Relaxed structures from a DFT study of interstitial Ru in As2Se3 (C2/m)

They can include metastable forms and reference structures, such as a clean host or a free molecule. Learned potentials proposed many of the starting structures, and made any amorphous part.

A periodic cell (As20RuSe30, charge -3, net moment 1 μB), relaxed in r2SCAN+rVV10 with forces of up to 0.13 eV/Å left:
51
Lattice="-0.8078 0 9.4708 6.8407 -9.333 0.0162 6.8407 9.333 0.0162" pbc="T T T"
Se 5.132 -5.623 0.224
Se 5.119 -1.778 0.152
Se 11.833 0.021 0.396
Se 4.963 5.603 0.415
Se 4.965 2.024 0.578
As 2.778 -1.813 1.148
As 9.687 3.811 1.167
As 2.65 1.856 1.405
As 9.35 -3.787 1.512
As 9.444 -0.195 1.586
Se 6.81 -3.387 2.267
Se 7.058 0.181 2.716
Se 7.217 7.384 2.7
Se 6.889 -7.674 2.784
Se 7.183 3.908 2.779
Se 10.381 -1.909 3.08
Se 3.467 0.095 3.144
Se 3.67 -3.605 3.233
Se 10.298 1.768 3.252
Se 2.965 3.848 3.33
As 1.203 -0.078 4.033
As 7.949 1.899 4.043
As 8.241 5.603 4.171
Ru 5.928 -4.316 4.394
As 7.776 -2.578 4.359
As 7.64 -5.954 4.481
As 4.565 -6.091 5.119
As 5.567 -1.786 5.325
As 11.515 -0.186 5.378
As 4.99 1.948 5.495
As 4.77 5.615 5.462
Se 9.394 3.773 6.249
Se 2.803 -1.746 6.312
Se 2.69 1.878 6.255
Se 9.387 -3.72 6.44
Se 9.335 -0.064 6.354
Se 5.779 -7.661 6.594
Se 5.816 7.416 6.738
Se 6.003 -3.597 6.805
Se 5.855 3.856 6.795
Se 5.989 0.33 6.973
As 3.508 -3.588 7.916
As 3.41 -0.004 7.978
As 10.12 -1.878 8.31
As 10.179 1.764 8.269
As 3.336 3.756 8.415
Se 1.068 -0.006 9.098
Se 7.957 5.644 9.144
Se 7.826 -5.587 9.176
Se 7.817 -1.753 9.181
Se 7.908 2.037 9.188

A periodic cell (As40RuSe60, charge -3, net moment 1 μB), relaxed in r2SCAN+rVV10:
101
Lattice="-13.6814 0 -0.0324 -6.0329 9.333 -9.487 -6.0329 -9.333 -9.487" pbc="T T T"
Se -13.913 0.023 -18.676
As -16.278 -0.012 -17.739
Se -11.785 -1.916 -16.305
Se -18.709 0.011 -16.268
Se -11.941 1.723 -16.214
Se -15.448 -1.855 -15.912
Se -15.478 1.789 -15.942
Se -22.287 0.055 -15.834
As -10.768 -3.728 -14.902
As -17.619 -1.878 -14.85
As -10.873 -0.068 -14.928
As -17.688 1.854 -14.943
As -11.1 3.456 -14.478
As -14.182 3.263 -13.819
As -20.891 -1.875 -13.659
As -14.124 -3.731 -13.636
As -14.047 -0.107 -13.567
As -20.792 1.87 -13.543
Se -16.391 -3.712 -12.811
Se -9.489 -5.577 -12.68
Se -9.422 -1.828 -12.654
Se -16.301 0.01 -12.742
Se -16.264 3.774 -12.708
Se -9.346 1.862 -12.626
Se -9.434 5.578 -12.622
Se -13.113 -5.53 -12.26
Se -19.911 -3.73 -12.324
Se -12.935 5.844 -12.259
Se -13.078 -1.947 -12.236
Se -19.831 -0.009 -12.222
Se -13.012 1.73 -12.239
Se -19.839 3.755 -12.18
As -15.465 5.669 -11.041
As -8.726 -7.508 -10.874
As -8.663 -3.719 -10.849
As -8.638 0.002 -10.818
As -8.675 3.712 -10.779
As -8.699 7.444 -10.836
As -15.629 -5.549 -10.685
As -15.582 -1.864 -10.682
As -15.503 1.796 -10.724
Se -11.069 -7.421 -9.874
Se -11.001 -3.728 -9.855
Se -10.99 -0.013 -9.865
Se -11.022 3.713 -9.881
Se -17.799 5.597 -9.851
Se -11.065 7.44 -9.881
Se -17.964 -5.6 -9.824
Se -17.909 -1.764 -9.775
Se -17.831 1.929 -9.833
Se -7.825 -5.631 -9.223
Se -14.688 -3.725 -9.2
Se -7.816 -1.833 -9.229
Se -14.627 -0.056 -9.203
Se -14.595 3.663 -9.21
Se -14.613 7.54 -9.245
Se -14.778 -7.328 -9.103
Se -7.808 1.879 -9.122
Se -7.848 5.616 -9.146
As -10.136 -5.612 -8.252
As -16.938 3.745 -8.346
As -16.917 7.491 -8.257
As -10.157 -1.854 -8.223
As -10.146 1.865 -8.197
As -10.196 5.616 -8.222
As -17.133 -7.396 -8.139
As -17.123 -3.727 -7.971
As -17.075 -0.146 -7.982
Se -5.988 -3.431 -7.246
Se -12.62 -5.543 -6.752
Se -12.572 -1.888 -6.779
Se -5.759 0.172 -6.826
Se -12.624 1.838 -6.757
Se -5.745 3.805 -6.77
Se -12.632 5.602 -6.73
Se -16.24 -1.923 -6.389
Se -9.36 0.009 -6.388
Se -9.398 3.737 -6.377
Se -16.563 -5.515 -6.268
Se -9.281 -3.726 -6.325
Se -16.148 5.633 -6.3
Se -16.2 1.853 -6.221
As -11.553 -3.739 -5.387
As -11.581 0.008 -5.421
As -4.827 1.895 -5.413
As -11.591 3.74 -5.363
As -5.317 -2.235 -5.215
Ru -6.776 -4.321 -5.14
As -14.962 3.697 -4.252
As -14.992 -0.027 -4.225
As -14.845 -3.764 -4.095
As -7.692 -1.653 -4.112
As -8.049 1.947 -4.11
Se -10.314 1.859 -3.267
Se -3.499 -0.054 -3.179
Se -10.299 -1.831 -3.084
Se -13.948 1.817 -2.863
Se -13.912 -1.881 -2.773
Se -6.997 0.244 -2.648
As -9.572 -0.008 -1.384
Se -11.863 -0.035 -0.333

A periodic cell (As20RuSe30, charge -3, net moment 1 μB), relaxed in r2SCAN+rVV10 with forces of up to 0.13 eV/Å left:
51
Lattice="-0.8078 0 9.4708 6.8407 -9.333 0.0162 6.8407 9.333 0.0162" pbc="T T T"
Se 5.18 -5.727 0.232
Se 5.167 -1.896 0.304
Se 11.799 -0.071 0.292
Se 5.41 2.338 0.279
Se 4.972 5.716 0.326
As 1.4 1.664 0.66
As 2.816 -1.092 1.249
As 9.581 3.718 1.202
As 9.484 -3.818 1.263
As 9.389 0.042 1.312
Ru 3.533 1.266 1.537
Se 7.068 0.038 2.74
Se 7.107 -3.898 2.795
Se 7.25 3.885 2.766
Se 3.415 3.454 2.894
Se 7.292 7.512 3.01
Se 10.263 -1.937 3.077
Se 6.932 -7.686 3.236
Se 10.298 1.792 3.206
Se 3.724 -3.739 3.357
Se 3.488 0.06 3.664
As 8.132 -2.037 4.128
As 8.061 1.893 4.062
As 8.226 -5.724 4.241
As 8.329 5.652 4.315
As 1.153 -0.058 4.567
As 4.743 -5.347 5.121
As 4.881 5.575 5.186
As 4.928 -1.783 5.387
As 11.619 -0.013 5.409
As 4.869 1.833 5.376
Se 9.43 -3.733 5.976
Se 9.367 -0.031 6.23
Se 9.501 3.719 6.248
Se 2.656 1.967 6.342
Se 2.707 -1.874 6.362
Se 5.913 -3.713 6.614
Se 5.908 0.065 6.73
Se 5.891 3.865 6.673
Se 5.733 7.336 6.65
Se 5.753 -7.607 6.802
As 10.385 1.896 8.117
As 3.432 3.875 8.064
As 3.386 -3.621 8.197
As 10.091 -1.797 8.212
Se 0.647 -0.434 8.735
Se 7.894 -5.42 8.812
As 3.438 0.369 8.856
Se 7.762 -1.821 9.154
Se 7.875 1.94 9.205
Se 7.98 5.542 9.165

A periodic cell (As20RuSe30, charge -1, net moment 1 μB), relaxed in r2SCAN+rVV10 with forces of up to 0.10 eV/Å left:
51
Lattice="-0.8078 0 9.4708 6.8407 -9.333 0.0162 6.8407 9.333 0.0162" pbc="T T T"
Se 4.821 -5.666 0.26
Se 4.834 1.8 0.325
Se 5.029 5.535 0.269
Se 4.828 -1.845 0.379
Se 11.927 -0.224 0.372
As 2.478 1.856 1.227
As 9.409 0.072 1.264
As 9.332 3.595 1.313
As 2.519 -1.937 1.369
As 9.529 -3.71 1.502
Se 6.936 -7.469 2.736
Se 7.18 -3.734 2.691
Se 6.999 3.717 2.827
Se 6.888 7.402 2.803
Se 7.159 -0.064 2.876
Se 3.298 -3.645 3.092
Se 3.241 -0.031 3.074
Se 10.279 1.883 3.129
Se 3.454 3.624 3.11
Se 10.371 -1.91 3.346
As 8.066 -5.606 4.012
As 1.054 -0.004 4.072
As 7.939 5.604 4.129
As 8.118 1.817 4.165
As 8.206 -1.862 4.308
As 5.134 -5.245 5.28
As 4.788 -1.702 5.413
As 5.009 1.849 5.445
As 4.721 5.507 5.374
As 11.719 0.005 5.847
Se 2.71 1.838 6.116
Se 9.755 3.744 6.107
Se 2.528 -1.846 6.237
Se 9.287 -0.11 6.192
Se 9.341 -3.82 6.294
Se 6.521 -6.691 6.69
Se 5.853 -3.446 6.744
Se 5.802 3.698 6.823
Se 5.728 7.242 6.804
Se 5.788 0.011 6.898
As 10.089 1.973 7.848
Ru 12.221 1.034 7.94
As 3.153 0.04 8.062
As 3.282 3.722 8.245
As 3.252 -3.719 8.283
As 10.114 -1.985 8.274
Se 0.792 0.098 8.955
Se 7.757 5.503 9.081
Se 7.804 -1.905 9.246
Se 7.789 -5.472 9.286
Se 7.432 1.783 9.449

A periodic cell (As20RuSe30, charge +1, net moment 1 μB), relaxed in r2SCAN+rVV10:
51
Lattice="-0.8078 0 9.4708 6.8407 -9.333 0.0162 6.8407 9.333 0.0162" pbc="T T T"
Se 4.996 -5.605 0.343
Se 4.989 -1.858 0.344
Se 11.825 0.02 0.318
Se 4.98 1.848 0.301
Se 4.975 5.599 0.418
As 9.405 -3.723 1.077
As 2.626 1.82 1.239
As 2.705 -1.912 1.273
As 9.473 0.053 1.25
As 9.559 3.778 1.295
Se 7.072 -7.365 2.801
Se 7.07 -0.098 2.805
Se 7.023 3.92 2.752
Se 7.015 7.272 2.76
Se 7.067 -3.73 2.859
Se 3.534 -3.734 3.128
Ru 5.063 5.591 3.148
Se 10.379 -1.804 3.162
Se 3.296 0.006 3.201
Se 10.141 1.859 3.218
Se 3.535 3.657 3.156
As 1.068 0.067 4.065
As 7.909 1.81 4.08
As 8.188 5.599 4.145
As 8.151 -5.492 4.204
As 8.151 -1.967 4.198
As 4.879 -5.58 5.422
As 4.876 -1.884 5.425
As 11.742 0.063 5.447
As 4.886 1.799 5.427
As 4.989 5.595 5.49
Se 9.511 -3.735 6.177
Se 2.616 -1.873 6.287
Se 9.46 0.008 6.331
Se 2.608 1.858 6.317
Se 9.46 3.738 6.303
Se 5.803 -7.393 6.822
Se 5.828 -3.732 6.768
Se 5.797 -0.071 6.825
Se 5.876 3.528 6.791
Se 5.881 7.673 6.805
As 3.317 -3.732 8.098
As 10.224 -1.763 8.139
As 3.373 3.628 8.127
As 3.343 -0.038 8.168
As 10.188 1.906 8.18
Se 7.838 -5.62 9.036
Se 7.839 -1.846 9.032
Se 0.977 -0.016 9.138
Se 7.857 5.596 9.122
Se 7.824 1.881 9.151

A periodic cell (As20RuSe30, charge +1, net moment 1 μB), relaxed in r2SCAN+rVV10 with forces of up to 0.21 eV/Å left:
51
Lattice="-0.8078 0 9.4708 6.8407 -9.333 0.0162 6.8407 9.333 0.0162" pbc="T T T"
Se 4.962 -1.845 0.207
Se 11.918 -0.006 0.226
Se 4.985 -5.667 0.26
Se 5.088 1.863 0.345
Se 4.996 5.588 0.271
As 2.594 -2.043 1.114
As 9.438 -3.648 1.232
As 9.455 3.697 1.204
As 2.944 2.129 1.337
As 9.598 0.033 1.392
Ru 1.927 0.144 2.24
Se 7.073 7.468 2.479
Se 7.062 -3.649 2.669
Se 7.244 0.004 2.692
Se 7.067 3.717 2.665
Se 6.961 -7.43 2.873
Se 3.378 -3.655 3.089
Se 3.427 3.746 3.137
Se 10.354 -1.952 3.151
Se 10.331 1.879 3.176
Se 4.099 -0.175 3.265
As 7.964 5.675 3.921
As 8.002 -5.466 4.06
As 8.152 -1.853 4.09
As 8.109 1.929 4.074
As 1.043 0.318 4.497
As 4.666 1.6 4.993
As 4.718 -1.86 5.217
As 11.732 -0.044 5.432
As 5.021 -5.587 5.497
As 4.98 5.538 5.514
Se 2.429 1.774 5.953
Se 9.546 3.745 6.192
Se 9.525 -3.806 6.258
Se 2.535 -1.88 6.28
Se 9.438 -0.05 6.254
Se 5.723 -0.022 6.513
Se 5.811 7.476 6.842
Se 5.793 -7.538 6.856
Se 5.866 -3.865 6.944
Se 5.776 3.76 6.958
As 3.419 -3.851 8.072
As 10.155 -1.808 8.115
As 3.225 -0.154 8.097
As 10.188 1.825 8.144
As 3.569 3.812 8.171
Se 7.8 5.386 9.007
Se 0.863 -0.119 9.088
Se 7.822 -1.841 9.157
Se 7.82 1.789 9.209
Se 7.785 -5.781 9.33

A periodic cell (As20RuSe30, charge +3, net moment 1 μB), relaxed in r2SCAN+rVV10 with forces of up to 0.13 eV/Å left:
51
Lattice="-0.8078 0 9.4708 6.8407 -9.333 0.0162 6.8407 9.333 0.0162" pbc="T T T"
Se 5.093 5.4 0.087
Se 11.9 0.028 0.249
Se 5.015 -5.566 0.283
Se 4.985 -1.854 0.294
Se 5.004 1.754 0.515
As 9.5 -3.704 1.219
As 9.574 0.153 1.24
As 2.541 -1.946 1.355
As 9.508 3.762 1.367
As 2.612 1.651 1.471
Se 7.148 -3.63 2.519
Se 7.01 7.285 2.561
Se 7.001 -7.481 2.701
Se 7.14 -0.055 2.708
Se 7.065 3.648 2.679
Se 10.303 1.868 3.14
Se 3.382 -3.745 3.243
Se 10.383 -1.781 3.231
Se 3.336 -0.037 3.23
Se 3.326 3.567 3.551
As 7.814 -5.537 4.039
As 7.936 5.544 4.034
As 8.089 -1.88 4.085
As 1.103 0.034 4.116
As 8.051 1.836 4.064
As 4.662 5.969 4.896
As 4.797 -5.498 5.395
As 11.577 0.145 5.364
As 4.934 -1.829 5.526
As 5.286 1.77 5.451
Ru 3.382 3.195 6.106
Se 9.453 -3.733 6.151
Se 1.76 1.569 6.25
Se 2.644 -1.821 6.303
Se 9.352 -0.004 6.337
Se 9.414 3.754 6.308
Se 5.765 7.552 6.485
Se 5.829 3.774 6.587
Se 5.703 -7.398 6.833
Se 5.816 -3.728 6.82
Se 5.84 -0.06 7.029
As 10.256 -1.818 8.071
As 3.33 -3.748 8.192
As 3.302 -0.151 8.232
As 10.185 1.943 8.162
As 3.313 3.484 8.516
Se 7.845 -5.625 9.244
Se 7.934 -1.95 9.155
Se 7.83 1.88 9.201
Se 7.812 5.571 9.175
Se 0.936 -0.074 9.264

A periodic cell (As20RuSe30, charge +4, net moment 2 μB), relaxed in r2SCAN+rVV10 with forces of up to 0.13 eV/Å left:
51
Lattice="-0.8078 0 9.4708 6.8407 -9.333 0.0162 6.8407 9.333 0.0162" pbc="T T T"
Se 4.933 -5.678 0.323
Se 4.945 -1.749 0.319
Se 5.091 1.896 0.338
Se 4.928 5.619 0.313
Se 11.931 0.006 0.361
As 7.231 -3.733 0.474
As 2.623 -1.901 1.326
As 9.447 3.799 1.342
As 9.633 0.17 1.491
As 2.792 1.726 1.484
Ru 9.57 -3.713 1.587
Se 7.079 3.794 2.721
Se 7.089 7.443 2.73
Se 7.227 -7.497 2.875
Se 7.38 -3.728 2.899
Se 7.222 0.059 2.881
Se 3.464 -3.721 3.084
Se 3.517 3.846 3.148
Se 10.357 -1.939 3.162
Se 3.504 -0.079 3.175
Se 10.334 1.98 3.182
As 1.251 -0.096 4.135
As 8.08 1.996 4.14
As 8.084 5.616 4.101
As 8.291 -5.877 4.431
As 8.3 -1.55 4.45
As 11.797 0.042 5.398
As 4.945 1.858 5.384
As 4.848 5.622 5.399
As 4.951 -5.594 5.464
As 4.948 -1.842 5.462
Se 9.466 0.053 6.1
Se 2.62 1.853 6.091
Se 9.486 -3.71 6.329
Se 2.68 -1.875 6.277
Se 9.524 3.772 6.302
Se 5.964 -3.718 6.73
Se 5.883 -7.461 6.837
Se 5.883 0.027 6.834
Se 5.787 3.733 6.841
Se 5.789 7.507 6.836
As 3.25 -3.719 8.074
As 10.33 -1.889 8.172
As 3.504 3.789 8.151
As 3.371 0.029 8.295
As 10.212 1.876 8.315
Se 7.847 5.622 9.102
Se 1.031 0.115 9.245
Se 7.867 1.788 9.256
Se 7.94 -5.576 9.386
Se 7.947 -1.866 9.383

A periodic cell (As40RuSe60, charge +4, net moment 2 μB), relaxed in r2SCAN+rVV10:
101
Lattice="-13.6814 0 -0.0324 -6.0329 9.333 -9.487 -6.0329 -9.333 -9.487" pbc="T T T"
Se -13.808 0.035 -18.647
As -16.133 0.151 -17.616
Se -11.812 -1.851 -16.196
Se -18.577 0.103 -16.159
Se -11.816 1.893 -16.204
Se -15.458 -1.95 -15.934
Se -15.397 1.943 -15.868
Se -22.274 0.012 -15.815
As -10.805 -3.718 -14.851
As -17.662 2.013 -14.934
As -10.83 3.757 -14.857
As -10.799 0.049 -14.797
As -17.465 -1.565 -14.594
As -20.914 -1.865 -13.681
As -14.01 -0.007 -13.664
As -20.963 1.848 -13.657
As -14.096 -3.736 -13.615
As -14.133 3.724 -13.587
Se -16.353 0.005 -12.932
Se -9.459 -5.621 -12.681
Se -16.339 -3.728 -12.728
Se -9.469 -1.866 -12.698
Se -9.499 1.884 -12.702
Se -16.355 3.777 -12.608
Se -9.441 5.652 -12.609
Se -19.911 -3.73 -12.314
Se -19.94 -0.01 -12.294
Se -13.059 5.591 -12.31
Se -13.108 -5.616 -12.247
Se -13.106 -1.853 -12.244
Se -13.124 1.837 -12.249
Se -19.973 3.735 -12.177
As -8.66 -3.724 -10.87
As -8.706 0.001 -10.855
As -15.727 5.603 -10.878
As -8.688 -7.435 -10.834
As -15.573 -5.567 -10.794
As -15.572 -1.909 -10.791
As -8.534 3.773 -10.819
As -8.568 7.493 -10.785
As -15.59 1.84 -10.694
Se -11.021 -7.493 -9.851
Se -11.029 -3.734 -9.928
Se -17.929 -5.592 -9.809
Se -17.929 -1.877 -9.812
Se -11.037 0.026 -9.843
Se -17.944 1.827 -9.778
Se -17.958 5.606 -9.817
Se -10.998 3.724 -9.691
Se -10.943 7.45 -9.661
Se -14.694 -3.73 -9.279
Se -14.698 -7.403 -9.177
Se -7.831 -5.584 -9.206
Se -7.841 -1.856 -9.225
Se -14.701 -0.045 -9.177
Se -7.791 1.856 -9.177
Se -14.764 3.575 -9.162
As -12.555 5.511 -9.128
Se -7.955 5.619 -9.123
Se -14.743 7.63 -9.146
As -10.169 -5.532 -8.279
As -10.177 -1.904 -8.296
As -17.056 -7.407 -8.168
As -17.115 -3.725 -8.185
As -17.066 -0.039 -8.172
As -10.1 1.723 -8.118
As -17.137 3.708 -8.139
As -17.1 7.514 -8.13
Ru -10.215 5.633 -8.022
Se -12.664 -5.552 -6.872
Se -12.673 -1.898 -6.881
Se -5.779 -3.724 -6.803
Se -5.797 -0.015 -6.744
Se -12.568 1.777 -6.664
Se -5.795 3.741 -6.741
Se -12.468 5.544 -6.721
Se -9.43 -3.739 -6.407
Se -9.379 -0.075 -6.389
Se -9.415 3.825 -6.449
Se -16.232 5.597 -6.389
Se -16.245 -5.57 -6.32
Se -16.246 -1.884 -6.328
Se -16.269 1.863 -6.334
As -11.694 -3.719 -5.508
As -4.804 -1.868 -5.38
As -11.65 -0.133 -5.443
As -4.802 1.845 -5.349
As -11.446 3.448 -5.149
As -14.893 0.037 -4.166
As -7.986 1.858 -4.17
As -14.874 3.734 -4.189
As -14.905 -3.704 -4.126
As -8.086 -1.862 -4.079
Se -10.311 1.849 -3.422
Se -3.424 -0.011 -3.191
Se -10.314 -1.888 -3.123
Se -13.882 1.897 -2.797
Se -13.928 -1.836 -2.7
Se -7.076 0.016 -2.741
As -9.554 0.021 -1.206
Se -11.904 0.044 -0.283

A periodic cell (As20RuSe30, charge -3, net moment 1 μB), relaxed in r2SCAN+rVV10 with forces of up to 0.13 eV/Å left:
51
Lattice="-0.8078 0 9.4708 6.8407 -9.333 0.0162 6.8407 9.333 0.0162" pbc="T T T"
Se 12.009 0.064 0.199
Se 4.948 -5.531 0.435
Se 4.931 -1.847 0.441
Se 5.053 5.593 0.433
Se 4.9 1.85 0.474
As 9.705 0.043 1.092
As 2.522 1.84 1.107
As 9.553 -3.683 1.217
As 9.427 3.647 1.336
As 2.556 -1.915 1.608
Se 6.93 7.981 2.56
Se 6.888 -7.287 2.739
Se 6.882 3.466 2.685
Se 6.973 -3.557 2.777
Se 7.139 -0.163 2.768
Se 3.218 3.8 3.022
Se 10.418 -1.928 3.131
Se 3.366 0.119 3.208
Se 10.255 1.881 3.202
Se 2.931 -3.629 3.366
As 7.846 -5.468 4.016
As 1.12 0.249 4.048
As 8.007 1.745 4.024
As 8.156 -1.896 4.189
Ru 5.688 6.621 4.242
As 7.558 5.132 4.385
As 4.556 4.73 5.174
As 12.119 -0.4 5.272
As 4.958 -1.759 5.531
As 4.987 -5.459 5.566
As 5.063 2.101 5.655
Se 9.837 -0.076 6.16
Se 2.634 -1.764 6.316
Se 2.771 1.932 6.312
Se 9.553 3.749 6.331
Se 9.437 -3.813 6.369
Se 6.144 7.335 6.704
Se 5.838 -3.576 6.918
Se 5.972 -0.041 6.89
Se 5.93 -7.166 6.954
Se 5.985 3.676 7.265
As 10.358 -1.89 7.934
As 10.467 1.938 8.05
As 3.29 -0.074 8.138
As 3.493 3.704 8.328
As 3.292 -3.648 8.356
Se 8.011 -1.774 8.921
Se 0.964 0.057 8.931
Se 7.858 -5.526 9.107
Se 7.895 1.84 9.148
Se 7.79 5.636 9.279

A periodic cell (As20RuSe30, charge +4, net moment 2 μB), relaxed in HSE06:
51
Lattice="-0.8078 0 9.4708 6.8407 -9.333 0.0162 6.8407 9.333 0.0162" pbc="T T T"
Se 8.726 -5.561 0.042
Se 8.733 -1.89 0.032
Se 4.967 -5.772 0.344
Se 4.984 -1.647 0.339
Se 11.893 -0.046 0.343
Se 5.066 1.95 0.328
Se 4.932 5.626 0.302
As 7.137 -3.765 0.488
As 2.705 -1.895 1.295
As 9.518 3.803 1.303
As 9.631 0.14 1.515
As 2.785 1.746 1.527
Ru 9.59 -3.714 1.619
Se 7.091 3.808 2.676
Se 7.108 7.432 2.694
Se 7.35 -3.744 2.822
Se 7.265 -7.56 2.889
Se 7.254 0.11 2.888
Se 3.483 -3.73 3.039
Se 10.375 -1.941 3.181
Se 3.507 -0.09 3.203
Se 10.326 1.98 3.191
Se 3.525 3.872 3.189
As 8.082 5.611 4.023
As 1.258 -0.148 4.116
As 8.078 2.04 4.104
As 8.324 -5.938 4.446
As 8.348 -1.499 4.463
As 4.943 -5.596 5.443
As 4.937 -1.834 5.439
As 11.784 0.035 5.381
As 4.917 1.862 5.36
As 4.807 5.635 5.42
Se 9.453 0.068 6.058
Se 2.601 1.844 6.055
Se 9.448 -3.697 6.304
Se 2.698 -1.903 6.32
Se 9.54 3.796 6.346
Se 5.97 -3.718 6.675
Se 5.863 -7.479 6.789
Se 5.854 0.051 6.788
Se 5.698 3.735 6.863
Se 5.699 7.522 6.869
As 3.287 -3.715 7.972
As 10.269 -1.917 8.199
As 3.486 3.809 8.19
As 3.371 0.085 8.338
As 10.211 1.823 8.354
Se 7.934 5.636 9.078
Se 1.068 0.164 9.275
Se 7.902 1.739 9.275

A periodic cell (As20RuSe30, charge +3, net moment 1 μB), relaxed in HSE06:
51
Lattice="-0.8078 0 9.4708 6.8407 -9.333 0.0162 6.8407 9.333 0.0162" pbc="T T T"
Se 8.732 -5.537 0.037
Se 8.738 -1.903 0.027
Se 4.969 -1.653 0.34
Se 4.962 5.619 0.314
Se 4.958 -5.775 0.35
Se 11.925 -0.048 0.388
Se 5.093 1.95 0.358
As 7.141 -3.733 0.478
As 2.694 -1.901 1.273
As 9.523 3.8 1.298
As 9.598 0.144 1.533
As 2.762 1.751 1.524
Ru 9.615 -3.717 1.648
Se 7.087 3.813 2.707
Se 7.097 7.426 2.709
Se 7.349 -3.723 2.816
Se 7.26 -7.532 2.896
Se 7.248 0.097 2.901
Se 3.489 -3.719 2.997
Se 10.379 -1.953 3.219
Se 3.488 -0.098 3.196
Se 10.314 2.002 3.205
Se 3.536 3.854 3.205
As 8.106 5.618 4.032
As 1.244 -0.133 4.115
As 8.071 2.034 4.126
As 8.341 -5.914 4.469
As 8.348 -1.513 4.475
As 4.943 -5.598 5.422
As 4.945 -1.838 5.42
As 11.768 0.023 5.372
As 4.92 1.874 5.357
As 4.747 5.629 5.39
Se 9.442 0.068 6.065
Se 2.6 1.841 6.054
Se 9.415 -3.71 6.336
Se 2.703 -1.896 6.293
Se 9.543 3.792 6.314
Se 5.966 -3.719 6.661
Se 5.874 -7.479 6.755
Se 5.871 0.042 6.758
Se 5.696 3.741 6.834
Se 5.706 7.5 6.829
As 3.269 -3.719 7.928
As 10.304 -1.917 8.232
As 3.484 3.815 8.211
As 3.385 0.123 8.37
As 10.226 1.778 8.395
Se 7.931 5.622 9.049
Se 1.069 0.174 9.249
Se 7.908 1.728 9.261

A periodic cell (As20RuSe30, charge +2), relaxed in HSE06:
51
Lattice="-0.8078 0 9.4708 6.8407 -9.333 0.0162 6.8407 9.333 0.0162" pbc="T T T"
Se 5.049 -5.619 0.314
Se 5.049 -1.847 0.311
Se 11.871 0.044 0.301
Se 5.041 1.822 0.277
Se 4.891 5.598 0.542
As 9.364 -3.73 1.055
As 2.78 -1.944 1.209
As 9.624 3.82 1.23
As 9.323 0.185 1.421
As 2.471 1.688 1.409
Se 7.076 -7.532 2.62
Se 7.075 0.058 2.634
Se 7.054 3.966 2.678
Se 7.053 7.227 2.681
Se 3.593 -3.737 3.109
Se 7.117 -3.728 3.07
Ru 5.105 5.595 3.076
Se 10.422 -1.797 3.196
Se 3.577 3.661 3.191
Se 3.185 -0.022 3.289
Se 10.028 1.882 3.295
As 0.896 -0.033 3.992
As 7.741 1.9 4.013
As 8.26 5.597 4.107
As 8.324 -2.047 4.342
As 8.334 -5.391 4.367
As 4.912 -5.612 5.399
As 4.91 -1.857 5.396
As 11.658 -0.01 5.41
As 4.812 1.877 5.389
As 4.92 5.599 5.398
Se 9.355 -3.728 6.028
Se 2.674 -1.888 6.248
Se 9.516 3.749 6.264
Se 9.452 -0.044 6.401
Se 2.61 1.909 6.385
Se 5.844 -3.734 6.732
Se 5.838 3.749 6.668
Se 5.84 7.447 6.668
Se 5.796 -7.479 6.785
Se 5.796 0.008 6.779
As 3.323 -3.73 7.94
As 10.13 -1.618 8.277
As 3.45 -0.011 8.264
As 10.281 1.883 8.281
As 3.292 3.483 8.262
Se 7.824 -5.662 9.105
Se 7.824 -1.817 9.094
Se 7.923 5.601 9.094
Se 1.034 -0.046 9.178
Se 7.872 1.913 9.195

A periodic cell (As20RuSe30, charge +1, net moment 1 μB), relaxed in HSE06:
51
Lattice="-0.8078 0 9.4708 6.8407 -9.333 0.0162 6.8407 9.333 0.0162" pbc="T T T"
Se 5.06 -1.842 0.116
Se 5.075 5.515 0.241
Se 4.946 -5.556 0.337
Se 4.995 1.822 0.252
Se 11.79 0.076 0.352
As 9.505 3.935 0.969
As 2.692 1.822 1.224
As 2.762 -1.717 1.269
As 9.626 -3.811 1.409
As 9.494 -0.022 1.403
Se 7.07 7.48 2.577
Se 7.294 -3.757 2.721
Se 7.131 -7.49 2.804
Se 7.068 -0.068 2.778
Se 6.785 3.607 2.792
Se 3.463 -0.124 3.115
Se 4.239 -3.725 3.233
Se 10.364 -1.788 3.171
Se 3.552 3.722 3.207
Se 10.234 1.738 3.307
Ru 9.278 4.077 3.372
As 1.208 -0.07 3.999
As 8.137 -1.884 4.087
As 7.526 5.577 4.076
As 8.209 -5.688 4.157
As 7.965 1.802 4.175
As 4.826 -2.257 5.093
As 5.086 -5.758 5.426
As 4.926 1.886 5.449
As 4.845 5.648 5.413
As 11.631 0.004 5.554
Se 9.58 3.754 5.898
Se 2.669 -1.99 6.132
Se 2.644 1.845 6.106
Se 9.424 -3.693 6.363
Se 9.393 -0.027 6.44
Se 5.879 -3.852 6.681
Se 5.779 3.816 6.746
Se 5.802 7.48 6.784
Se 5.757 -7.575 7.008
Se 5.803 0.209 6.962
As 3.333 -3.59 7.931
As 3.599 0.054 8.055
As 10.086 -1.919 8.182
As 3.358 3.797 8.153
As 10.198 1.804 8.287
Se 7.868 5.638 8.898
Se 7.867 -1.94 9.229
Se 7.885 -5.607 9.273
Se 0.986 -0.032 9.291
Se 7.793 2.01 9.332
